Relaxed structures: TlMo2O2Cl7

One point defect at a time was put into TlMo2O2Cl7: Cl vacancy (site 1 of 3); Cl vacancy (site 2 of 3). The perfect cell has 24 atoms. Its lattice was held, and the atoms relaxed.

TlMo2O2Cl7 (Pmmn), spin-polarized, relaxed in r2SCAN+rVV10 (VASP):
{"group": "Pmmn", "origin": 2, "cell": {"a": 6.878, "b": 9.478, "c": 8.781}, "sites": [["Cl", "2b", 0.25, 0.75, 0.9091], ["Cl", "4f", 0.0103, 0.75, 0.6], ["Cl", "8g", 0.0083, 0.0557, 0.8056], ["Mo", "4e", 0.25, 0.5658, 0.6779], ["O", "4e", 0.25, 0.009, 0.5071], ["Tl", "2a", 0.25, 0.25, 0.0523]]}

TlMo2O2Cl7 (Pmmn), spin-polarized, relaxed in rev-vdW-DF2 (VASP):
{"group": "Pmmn", "origin": 2, "cell": {"a": 6.921, "b": 9.472, "c": 8.846}, "sites": [["Cl", "2b", 0.25, 0.75, 0.9079], ["Cl", "4f", 0.0117, 0.75, 0.601], ["Cl", "8g", 0.0089, 0.0555, 0.8056], ["Mo", "4e", 0.25, 0.5659, 0.6787], ["O", "4e", 0.25, 0.0099, 0.508], ["Tl", "2a", 0.25, 0.25, 0.0531]]}

A neutral Cl vacancy (site 1 of 3) in TlMo2O2Cl7 (Pmmn), 24-atom cell, spin-polarized, relaxed in r2SCAN+rVV10 (VASP):
{"group": "Pmm2", "cell": {"a": 6.878, "b": 9.478, "c": 8.781}, "sites": [["Cl", "1b", 0, 0.5, 0.0892], ["Cl", "2e", 0.2587, 0, 0.6534], ["Cl", "2f", 0.2379, 0.5, 0.3992], ["Cl", "4i", 0.2428, 0.1951, 0.1917], ["Cl", "4i", 0.2661, 0.3047, 0.8033], ["Mo", "2g", 0, 0.3164, 0.3212], ["Mo", "2h", 0.5, 0.1871, 0.6578], ["O", "2g", 0, 0.2365, 0.4894], ["O", "2h", 0.5, 0.2569, 0.4856], ["Tl", "1a", 0, 0, 0.972], ["Tl", "1d", 0.5, 0.5, 0.0375]]}

A neutral Cl vacancy (site 1 of 3) in TlMo2O2Cl7 (Pmmn), 24-atom cell, spin-polarized, relaxed in rev-vdW-DF2 (VASP):
{"group": "Pmm2", "cell": {"a": 6.921, "b": 9.472, "c": 8.846}, "sites": [["Cl", "1b", 0, 0.5, 0.0875], ["Cl", "2e", 0.264, 0, 0.6584], ["Cl", "2f", 0.2403, 0.5, 0.3946], ["Cl", "4i", 0.2424, 0.1961, 0.19], ["Cl", "4i", 0.2662, 0.3089, 0.8006], ["Mo", "2g", 0, 0.3185, 0.32], ["Mo", "2h", 0.5, 0.191, 0.6601], ["O", "2g", 0, 0.2372, 0.4879], ["O", "2h", 0.5, 0.2592, 0.4871], ["Tl", "1a", 0, 0, 0.979], ["Tl", "1d", 0.5, 0.5, 0.0467]]}

A neutral Cl vacancy (site 2 of 3) in TlMo2O2Cl7 (Pmmn), 24-atom cell, spin-polarized, relaxed in r2SCAN+rVV10 (VASP):
23
Lattice="-6.8782 0 0 0 0 -8.7808 0 -9.4782 0" pbc="T T T"
Tl -3.366 -4.739 -8.651
Cl -5.199 -7.628 -7.172
Cl -1.538 -7.626 -7.171
Cl -5.199 -1.85 -7.172
Cl -1.538 -1.853 -7.171
Mo -6.806 -6.512 -5.894
Cl -5.147 -4.739 -5.855
Cl -1.588 -4.739 -5.85
Mo -6.806 -2.966 -5.894
O -6.805 -7.175 -4.382
O -3.369 -6.981 -4.414
O -3.369 -2.497 -4.414
O -6.805 -2.303 -4.382
Cl -5.005 0 -3.622
Cl -1.731 0 -3.623
Mo -3.368 -7.738 -2.937
Mo -3.368 -1.74 -2.937
Cl -5.038 -6.588 -1.8
Cl -1.698 -6.589 -1.801
Cl -5.038 -2.89 -1.8
Cl -1.698 -2.89 -1.801
Cl -3.368 0 -0.899
Tl -6.81 0 -0.449

A neutral Cl vacancy (site 2 of 3) in TlMo2O2Cl7 (Pmmn), 24-atom cell, spin-polarized, relaxed in rev-vdW-DF2 (VASP):
23
Lattice="-6.9211 0 0 0 0 -8.8458 0 -9.4722 0" pbc="T T T"
Tl -3.388 -4.736 -8.78
Cl -5.232 -7.662 -7.2
Cl -1.546 -7.662 -7.199
Cl -5.232 -1.811 -7.2
Cl -1.546 -1.81 -7.199
Mo -6.85 -6.545 -5.956
Mo -6.85 -2.928 -5.956
Cl -5.215 -4.736 -5.941
Cl -1.563 -4.736 -5.941
O -6.849 -7.189 -4.425
O -3.388 -6.983 -4.435
O -3.388 -2.489 -4.435
O -6.849 -2.283 -4.425
Cl -5.053 0 -3.609
Cl -1.725 0 -3.609
Mo -3.389 -7.754 -2.949
Mo -3.389 -1.719 -2.949
Cl -5.067 -6.594 -1.8
Cl -1.711 -6.594 -1.799
Cl -5.067 -2.879 -1.8
Cl -1.711 -2.878 -1.799
Cl -3.389 0 -0.893
Tl -6.849 0 -0.535
